Relaxed structures: VN

The crystal structure of VN was changed from WC type to zinc blende, P63mc, P63/mmc or rocksalt. The composition was held, and the atoms and the lattice relaxed within each structure's symmetry.

VN (F-43m), spin-polarized, not the ground state, relaxed in PBE (Quantum ESPRESSO):
{"group": "F-43m", "cell": {"a": 4.441}, "sites": [["N", "4d", 0.25, 0.25, 0.75], ["V", "4a", 0, 0, 0]]}

VN (P63mc), relaxed in PBE (Quantum ESPRESSO):
{"group": "P6_3mc", "cell": {"a": 3.007, "c": 5.47}, "sites": [["N", "2b", "1/3", "2/3", 0.363], ["V", "2b", "1/3", "2/3", 0.022]]}

VN (P63/mmc), relaxed in PBE (Quantum ESPRESSO):
{"group": "P6_3/mmc", "cell": {"a": 2.77, "c": 5.153}, "sites": [["N", "2a", 0, 0, 0], ["V", "2c", "1/3", "2/3", 0.25]]}
